Hexagonal MoFe5 from first principles

MoFe5 was derived from MoNi5 (P-62m) by replacing Ni by Fe.

Method
We optimised the atoms and lattice with plane-wave PBEsol in Quantum ESPRESSO, keeping the symmetry. We then ran optB88-vdW (VASP) and all-electron LDA (FLEUR) on the result. For comparison we relaxed it with the machine-learned potential MACE-MPA-0.

Computing times, on virtual CPUs of a shared Intel Xeon server
Method | k-points | One run
PBEsol (Quantum ESPRESSO) | 10×10×9 | 2.5 min on 8 CPUs
optB88-vdW (VASP) | 10×10×9 | not given
LDA (FLEUR) | 10×10×9 | not given
r2SCAN (GPAW) | 10×10×9 | not given
TM (VASP) | 10×10×9 | not given
MACE-MPA-0 | n/a | under 1 s on 1 CPU
One run is the wall time to compute the 6-atom cell from scratch, at fixed geometry with those k-points, plus any analysis of its bands, orbitals and charges, which differs between methods.

The density of states is a broadened average over interpolated bands, and can be 20% or more from the value at the Fermi level itself. Bulk MoFe5 was computed with parallel spins. At its relaxed geometry under PBEsol, one antiparallel start ends within 15 meV per magnetic atom, so the true order is left open.

Structure
data_MoFe5
_symmetry_space_group_name_H-M 'P-62m'
_symmetry_Int_Tables_number 189
_cell_length_a 4.347
_cell_length_b 4.347
_cell_length_c 3.955
_cell_angle_alpha 90
_cell_angle_beta 90
_cell_angle_gamma 120
loop_
_atom_site_label
_atom_site_fract_x
_atom_site_fract_y
_atom_site_fract_z
Fe1 0.3333 0.6667 0
Fe2 0 0.6413 0.5
Mo1 0 0 0

Properties
Property | Method and value
Formation energy (eV/atom) | PBEsol gives 0.046, MACE-MPA-0 gives 0.137
Spin moment per atom (μB) | PBEsol gives 0.16, optB88-vdW gives 0.09, LDA gives 0.00
Volume per atom (Å³) | PBEsol gives 10.79, MACE-MPA-0 gives 12.02
Bulk modulus (GPa) | MACE-MPA-0 gives 95
Density of states at E_F (states/eV per atom) | PBEsol gives 1.08, optB88-vdW gives 1.16, LDA gives 1.18

It has no band gap in PBEsol, and the states at the Fermi level are mainly Fe d. RPA@PBEsol in the program VASP has no result, as its orbitals don't keep the cell's spin state.

Stability
At 0 K, MACE-MPA-0 finds no imaginary vibration in a supercell of 48 atoms. In PBEsol it is unstable against its elements.